Tetragonal CsAgCaH4 from first principles

CsAgCaH4 was built from CsKCaH4 (I4mm) by replacing K by Ag.

How was it computed?
We optimised the atoms and lattice with plane-wave PBEsol in VASP, keeping the symmetry. We then ran the hybrid HSE06 (our DFT code) on the result. For comparison we relaxed it with the machine-learned potential PET-OMAD-S+D3(BJ).

Computing times, on virtual CPUs of a shared AMD EPYC server
Method | k-points | One run
PBEsol (VASP) | 6×6×6 | not given
r2SCAN (our DFT code) | 6×6×6 | 16 s on 1 CPU
mTASK (VASP) | 6×6×6 | not given
ωB97X (VASP) | 3×3×3 | not given
HSE06 (our DFT code) | 3×3×3 | 25 s on 1 CPU
PET-OMAD-S+D3(BJ) | n/a | under 1 s on 1 CPU
One run is the wall time to compute the 7-atom cell from scratch, at fixed geometry with those k-points, plus any analysis of its bands, orbitals and charges, which differs between methods.

An atom moved by 0.8 Å as the cell relaxed, so its bonds may not be those that it was built with. The cell's proportions changed by 26% as it relaxed. A machine-learned potential finds that this structure, once disturbed, distorts and gains at least 194 meV per atom.

Where are the atoms?
The crystal is tetragonal (I4mm). Its primitive cell in POSCAR format:
CsAgCaH4
1.0
0 -3.9912 0
-3.9912 0 0
1.9956 -1.9956 -8.3344
H Ag Ca Cs
4 1 1 1
Direct
0.4437 0.5563 0.1126
0.8186 0.1814 0.3629
0.6364 0.8636 0.7271
0.1364 0.3636 0.7271
0.3417 0.6583 0.3166
0.683 0.317 0.6339
0.0011 0.9989 0.9979

What does the calculation predict?
Property | Method and value
Band gap (eV) | PBEsol gives 1.30, HSE06 gives 2.38
Formation energy (eV/atom) | PBEsol gives 0.026, PET-OMAD-S+D3(BJ) gives −0.015
Volume per atom (Å³) | PBEsol gives 18.97, PET-OMAD-S+D3(BJ) gives 16.53
Harmonic-mean hole mass (m_e) | PBEsol gives 0.75

In PBEsol the gap is indirect. mTASK in the program VASP disagrees on the harmonic-mean hole mass, giving 6.72 m_e. ωB97X typically makes a semiconductor's gap 4.2 eV too wide. The hybrid ωB97X in the program VASP disagrees on the band gap, giving 7.36 eV.

What is known of its stability?
At 0 K, PBEsol finds it unstable, with imaginary vibration at the zone centre (down to 587i cm⁻¹). In PBEsol it is unstable against its elements.